Relaxed structures from a DFT study of interstitial Ag in ZrO2 (P21/c)

They can include metastable forms and reference structures, such as a clean host or a free molecule. Learned potentials proposed many of the starting structures, and made any amorphous part.

A periodic cell (AgO48Zr24, charge +1), relaxed in DD-RSH-CAM:
73
Lattice="6.0144 -5.2253 -5.2696 6.0144 5.2253 -5.2696 3.4302 0 10.5104" pbc="T T T"
O 8.555 0.898 -7.114
Zr 10.228 -0.217 -6.756
Zr 7.352 -2.799 -6.358
Zr 7.39 2.408 -6.378
O 9.071 -1.716 -6.012
O 10.975 1.267 -5.371
O 6.244 -1.232 -5.18
O 11.391 -1.253 -5.101
O 6.227 3.964 -5.096
O 8.18 1.695 -4.531
O 7.94 -3.279 -4.315
Zr 9.888 2.769 -4.172
Zr 9.839 -2.274 -4.101
Zr 6.977 0.248 -3.789
Zr 12.13 0.227 -3.726
Zr 6.765 -5.033 -3.612
O 8.701 -0.794 -3.417
O 5.412 1.328 -2.814
O 10.564 1.351 -2.756
O 5.316 -3.885 -2.719
O 5.893 -1.376 -2.581
O 10.97 -1.322 -2.483
O 5.77 3.891 -2.459
O 7.714 0.931 -1.864
O 12.877 0.911 -1.855
O 7.683 -4.363 -1.828
O 2.605 0.923 -1.845
Zr 4.399 -0.255 -1.725
Zr 9.413 -0.188 -1.502
Zr 14.562 -0.224 -1.528
Zr 6.538 -2.835 -1.084
Zr 6.546 2.402 -1.089
O 3.116 -1.72 -0.821
O 8.236 -1.714 -0.803
O 8.207 3.542 -0.714
O 5.027 1.256 -0.181
O 10.114 1.288 -0.139
O 5.437 -1.294 0.09
O 10.545 -1.264 0.133
Ag 3.15 0.259 0.467
O 7.297 -3.511 0.783
O 7.303 1.712 0.782
O 12.442 1.714 0.755
Zr 8.999 -2.388 1.097
Zr 8.996 2.84 1.12
Zr 6.122 0.22 1.514
Zr 11.246 0.227 1.509
O 7.804 -0.891 1.829
O 12.933 -0.904 1.847
O 7.794 4.319 1.874
O 2.495 -1.096 1.988
O 9.692 -3.874 2.505
O 9.686 1.347 2.487
O 4.501 1.361 2.469
O 4.938 -1.325 2.738
O 10.117 -1.343 2.753
O 10.126 3.9 2.766
O 6.84 0.907 3.393
Zr 8.56 -0.197 3.713
Zr 3.394 -0.249 3.768
Zr 5.664 -2.824 4.153
Zr 5.641 2.388 4.152
O 7.366 -1.711 4.444
O 7.341 3.514 4.477
O 9.225 -3.958 5.135
O 4.088 1.268 5.135
O 9.261 1.298 5.098
O 4.535 -1.264 5.395
O 6.412 1.7 6.024
Zr 8.142 -2.407 6.295
Zr 8.089 2.828 6.34
Zr 5.212 0.232 6.797
O 6.951 -0.905 7.049

A periodic cell (AgO48Zr24, net moment 1 μB), relaxed in DD-RSH-CAM:
73
Lattice="6.0144 -5.2253 -5.2696 6.0144 5.2253 -5.2696 3.4302 0 10.5104" pbc="T T T"
O 8.514 0.896 -7.116
Zr 10.247 -0.204 -6.827
Zr 7.379 -2.866 -6.435
Zr 7.353 2.425 -6.415
O 9.079 -1.735 -6.079
O 10.883 1.244 -5.343
O 11.466 -1.269 -5.21
O 6.202 3.982 -5.17
O 6.251 -1.221 -5.15
O 8.075 1.806 -4.505
Zr 10.019 -2.425 -4.323
Zr 9.81 2.859 -4.143
Zr 6.923 0.338 -3.814
Zr 12.076 0.227 -3.734
O 8.82 -0.695 -3.588
Ag 7.572 -2.388 -3.248
O 5.387 1.384 -2.833
O 5.201 -3.94 -2.715
O 10.535 1.373 -2.747
O 10.991 -1.345 -2.556
O 5.674 -1.281 -2.467
O 5.788 3.883 -2.547
O 2.569 0.972 -2.003
O 7.708 0.896 -1.913
O 12.854 0.915 -1.877
O 7.627 -4.426 -1.775
Zr 4.186 -0.2 -1.55
Zr 9.43 -0.196 -1.573
Zr 14.552 -0.205 -1.571
Zr 6.551 2.401 -1.182
Zr 6.383 -2.845 -1
O 3.028 -1.674 -0.78
O 8.179 -1.688 -0.824
O 8.239 3.476 -0.813
O 5.014 1.288 -0.206
O 10.095 1.266 -0.167
O 10.522 -1.265 0.076
O 5.344 -1.272 0.158
O 2.342 1.455 0.545
O 7.275 1.708 0.743
O 12.415 1.704 0.748
O 7.246 -3.503 0.792
Zr 8.975 -2.383 1.047
Zr 8.959 2.836 1.076
Zr 6.102 0.21 1.506
Zr 11.211 0.227 1.49
Zr 0.884 0.208 1.554
O 7.779 -0.915 1.825
O 12.886 -0.919 1.815
O 7.769 4.33 1.818
O 2.596 -0.929 1.881
O 9.657 -3.883 2.445
O 4.534 1.345 2.435
O 9.652 1.348 2.448
O 10.097 -1.349 2.712
O 10.091 3.9 2.725
O 4.95 -1.328 2.754
O 6.853 0.906 3.368
Zr 3.37 -0.221 3.718
Zr 8.55 -0.224 3.701
Zr 5.644 -2.816 4.148
Zr 5.649 2.39 4.104
O 7.325 3.54 4.433
O 7.354 -1.701 4.465
O 9.263 -3.923 5.096
O 4.072 1.286 5.077
O 9.229 1.302 5.065
O 4.507 -1.272 5.361
O 6.411 1.702 5.952
Zr 8.083 2.863 6.311
Zr 8.099 -2.394 6.359
Zr 5.204 0.229 6.712
O 6.858 -0.921 7.075

A periodic cell (AgO48Zr24, charge -1), relaxed in DD-RSH-CAM:
73
Lattice="6.0144 -5.2253 -5.2696 6.0144 5.2253 -5.2696 3.4302 0 10.5104" pbc="T T T"
O 8.505 0.887 -7.102
Zr 10.249 -0.211 -6.813
Zr 7.391 -2.901 -6.402
Zr 7.349 2.433 -6.41
O 9.04 -1.741 -6.022
O 10.9 1.245 -5.352
O 11.434 -1.281 -5.195
O 6.178 -1.124 -5.154
O 6.194 4.01 -5.172
O 8.072 1.828 -4.505
Zr 9.97 -2.498 -4.313
Zr 9.833 2.858 -4.137
Zr 6.906 0.392 -3.801
Zr 12.068 0.223 -3.746
O 8.822 -0.615 -3.568
Ag 7.513 -2.281 -3.401
O 5.382 1.415 -2.831
O 5.182 -3.945 -2.692
O 10.544 1.374 -2.747
O 10.977 -1.361 -2.556
O 5.778 3.895 -2.532
O 5.652 -1.262 -2.417
O 2.602 1.068 -2.123
O 7.702 0.925 -1.897
O 12.853 0.912 -1.884
O 7.616 -4.496 -1.71
Zr 9.415 -0.198 -1.583
Zr 14.556 -0.199 -1.573
Zr 4.117 -0.16 -1.496
Zr 6.546 2.427 -1.175
Zr 6.42 -2.87 -1.071
O 3.024 -1.685 -0.775
O 8.174 -1.693 -0.835
O 8.247 3.461 -0.784
O 5.06 1.292 -0.198
O 10.099 1.262 -0.159
O 10.515 -1.271 0.085
O 5.343 -1.278 0.175
O 2.516 1.125 0.324
O 7.239 -3.498 0.784
O 7.286 1.705 0.765
O 12.425 1.69 0.761
Zr 8.969 -2.391 1.053
Zr 8.962 2.831 1.085
Zr 6.11 0.196 1.5
Zr 11.207 0.217 1.501
Zr 0.976 0.297 1.547
O 7.784 -0.921 1.829
O 12.864 -0.939 1.844
O 7.762 4.326 1.814
O 2.607 -0.971 1.932
O 9.648 -3.904 2.434
O 4.529 1.311 2.44
O 9.653 1.341 2.455
O 10.091 -1.364 2.725
O 10.09 3.898 2.724
O 4.973 -1.34 2.767
O 6.854 0.91 3.361
Zr 3.381 -0.246 3.734
Zr 8.548 -0.219 3.711
Zr 5.65 2.392 4.097
Zr 5.657 -2.827 4.158
O 7.308 3.568 4.436
O 7.338 -1.699 4.477
O 9.243 -3.911 5.069
O 4.078 1.288 5.077
O 9.219 1.353 5.062
O 4.51 -1.278 5.36
O 6.438 1.693 5.904
Zr 8.096 2.893 6.309
Zr 8.119 -2.388 6.387
Zr 5.217 0.246 6.685
O 6.84 -0.929 7.102

A periodic cell (AgO48Zr24, charge +1), relaxed in HSE06:
73
Lattice="6.0144 -5.2253 -5.2696 6.0144 5.2253 -5.2696 3.4302 0 10.5104" pbc="T T T"
O 8.458 0.769 -7.101
Zr 10.208 -0.247 -6.761
Zr 7.288 -2.78 -6.368
O 9.018 -1.722 -6.043
O 10.921 1.229 -5.356
O 6.219 -1.265 -5.187
O 11.369 -1.295 -5.149
O 6.16 3.967 -5.114
O 8.095 1.746 -4.516
O 8.039 -3.483 -4.428
Zr 9.797 -2.413 -4.175
Zr 9.832 2.8 -4.192
Zr 6.951 0.216 -3.795
Zr 12.049 0.193 -3.747
Zr 6.765 -4.969 -3.555
O 8.648 -0.87 -3.466
O 5.39 1.342 -2.812
O 10.479 1.346 -2.777
O 5.257 -3.845 -2.685
O 5.867 -1.347 -2.573
O 10.941 -1.351 -2.539
O 5.762 3.891 -2.478
O 2.662 1.091 -1.989
O 7.659 0.876 -1.857
O 7.63 -4.347 -1.787
O 12.788 0.862 -1.836
Zr 4.406 -0.19 -1.667
Zr 9.371 -0.225 -1.55
Zr 14.501 -0.215 -1.557
Zr 6.453 -2.817 -1.063
Zr 6.502 2.401 -1.107
O 3.244 -1.965 -0.993
O 8.189 -1.741 -0.822
O 8.204 3.499 -0.821
Ag 2.024 -0.278 -0.476
O 4.926 1.261 -0.168
O 10.05 1.261 -0.158
O 5.385 -1.263 0.086
O 10.513 -1.286 0.087
O 7.211 -3.487 0.818
O 7.237 1.739 0.783
O 12.351 1.742 0.796
Zr 8.938 -2.406 1.077
Zr 8.961 2.834 1.076
Zr 6.045 0.222 1.494
Zr 11.19 0.185 1.468
O 2.556 -0.904 1.818
O 7.755 -0.884 1.787
O 12.916 -0.901 1.797
O 7.778 4.346 1.809
O 9.646 -3.899 2.505
O 4.456 1.327 2.48
O 9.623 1.324 2.458
O 4.92 -1.351 2.713
O 10.064 -1.357 2.707
O 10.112 3.862 2.738
O 6.783 0.877 3.389
Zr 3.374 -0.228 3.703
Zr 8.488 -0.226 3.687
Zr 5.593 -2.834 4.136
Zr 10.769 2.287 4.064
Zr 5.598 2.389 4.114
O 7.319 -1.743 4.421
O 7.319 3.485 4.417
O 4.031 1.262 5.118
O 9.205 1.255 5.075
O 9.139 -3.937 5.161
O 4.511 -1.265 5.35
O 6.372 1.712 5.974
Zr 8.058 -2.393 6.318
Zr 8.059 2.821 6.315
Zr 5.182 0.243 6.735
O 6.93 -0.838 7.031

A periodic cell (AgO48Zr24, charge +1), relaxed in DD-RSH-CAM:
73
Lattice="6.0144 -5.2253 -5.2696 6.0144 5.2253 -5.2696 3.4302 0 10.5104" pbc="T T T"
O 8.485 0.795 -7.134
Zr 10.205 -0.253 -6.759
Zr 7.292 -2.764 -6.378
O 9.002 -1.697 -6.018
O 10.938 1.231 -5.37
O 6.203 -1.268 -5.175
O 11.353 -1.298 -5.135
O 6.14 3.972 -5.097
O 8.052 -3.506 -4.457
O 8.113 1.718 -4.538
Zr 9.791 -2.405 -4.171
Zr 9.83 2.796 -4.185
Zr 6.952 0.219 -3.796
Zr 12.051 0.197 -3.749
Zr 6.768 -4.972 -3.55
O 8.624 -0.899 -3.435
O 5.396 1.337 -2.822
O 10.496 1.34 -2.789
O 5.274 -3.847 -2.697
O 5.854 -1.345 -2.562
O 10.925 -1.349 -2.524
O 5.756 3.898 -2.464
O 2.662 1.098 -2.003
O 7.679 0.904 -1.886
O 12.807 0.893 -1.867
O 7.649 -4.321 -1.815
Zr 4.407 -0.192 -1.67
Zr 14.488 -0.219 -1.552
Zr 9.366 -0.227 -1.547
Zr 6.458 -2.818 -1.06
Zr 6.506 2.396 -1.11
O 3.227 -1.943 -0.957
O 8.171 -1.714 -0.793
O 8.184 3.526 -0.794
Ag 2.003 -0.261 -0.479
O 4.94 1.258 -0.18
O 10.068 1.263 -0.171
O 5.373 -1.269 0.098
O 10.498 -1.288 0.099
O 7.233 -3.516 0.788
O 7.255 1.709 0.751
O 12.375 1.712 0.764
Zr 8.935 -2.402 1.079
Zr 8.953 2.836 1.078
Zr 6.052 0.223 1.491
Zr 11.198 0.184 1.464
O 2.55 -0.923 1.837
O 7.736 -0.912 1.817
O 12.9 -0.932 1.825
O 7.758 4.317 1.838
O 9.644 1.324 2.44
O 9.66 -3.902 2.492
O 4.471 1.326 2.465
O 4.906 -1.348 2.727
O 10.047 -1.35 2.718
O 10.095 3.864 2.761
O 6.805 0.909 3.356
Zr 3.373 -0.234 3.706
Zr 8.484 -0.224 3.688
Zr 5.597 -2.836 4.133
Zr 10.776 2.27 4.06
Zr 5.602 2.385 4.114
O 7.299 -1.711 4.449
O 7.294 3.515 4.449
O 9.159 -3.929 5.141
O 4.047 1.264 5.104
O 9.22 1.258 5.062
O 4.493 -1.27 5.369
O 6.393 1.682 5.947
Zr 8.055 -2.389 6.314
Zr 8.051 2.824 6.319
Zr 5.19 0.25 6.728
O 6.912 -0.863 7.062

A periodic cell (AgO48Zr24, atomic moments summing to 0.8 μB), relaxed in r2SCAN:
73
Lattice="6.0144 -5.2253 -5.2696 6.0144 5.2253 -5.2696 3.4302 0 10.5104" pbc="T T T"
O 8.483 0.825 -7.063
Zr 10.206 -0.212 -6.735
Zr 7.311 -2.808 -6.351
Zr 7.358 2.398 -6.362
O 9.066 -1.764 -6.045
O 10.938 1.269 -5.357
O 6.244 -1.235 -5.187
O 11.398 -1.234 -5.112
O 6.235 3.955 -5.108
O 8.129 1.714 -4.498
O 7.904 -3.279 -4.288
Zr 9.861 2.827 -4.202
Zr 9.838 -2.289 -4.113
Zr 6.937 0.245 -3.774
Zr 12.09 0.244 -3.722
Zr 6.727 -5.041 -3.603
O 8.706 -0.772 -3.461
O 8.389 4.063 -3.208
O 5.376 1.348 -2.784
O 5.257 -3.871 -2.692
O 10.519 1.372 -2.737
O 5.896 -1.371 -2.591
O 10.984 -1.318 -2.496
O 5.735 3.889 -2.457
O 7.65 -4.382 -1.8
O 2.543 0.898 -1.799
O 7.685 0.899 -1.83
O 12.828 0.887 -1.799
Zr 4.359 -0.229 -1.642
Zr 9.411 -0.185 -1.51
Zr 14.543 -0.221 -1.515
Zr 6.499 -2.818 -1.102
Zr 6.539 2.417 -1.098
O 3.13 -1.832 -0.908
O 8.265 -1.753 -0.849
O 8.194 3.547 -0.682
O 5.036 1.335 -0.158
O 10.062 1.288 -0.112
O 5.55 -1.307 0.056
O 10.558 -1.26 0.118
Ag 3.143 0.244 0.594
O 7.27 -3.496 0.812
O 7.278 1.732 0.834
O 12.386 1.756 0.816
Zr 8.978 -2.388 1.098
Zr 8.975 2.839 1.148
Zr 6.061 0.215 1.508
Zr 11.212 0.224 1.515
O 7.792 -0.874 1.805
O 12.935 -0.862 1.806
O 7.786 4.353 1.864
O 9.63 -3.876 2.534
O 9.633 1.346 2.52
O 4.45 1.382 2.53
O 4.927 -1.311 2.747
O 10.116 -1.349 2.735
O 10.127 3.899 2.765
O 6.786 0.872 3.441
Zr 8.534 -0.201 3.715
Zr 3.37 -0.248 3.791
Zr 5.62 -2.814 4.16
Zr 5.611 2.394 4.161
O 7.355 -1.736 4.426
O 7.344 3.481 4.449
O 9.189 1.282 5.128
O 9.169 -3.965 5.166
O 4.043 1.261 5.17
O 4.543 -1.265 5.399
O 6.363 1.74 6.077
Zr 8.114 -2.386 6.329
Zr 8.078 2.82 6.359
Zr 5.185 0.228 6.811
O 6.946 -0.851 7.029
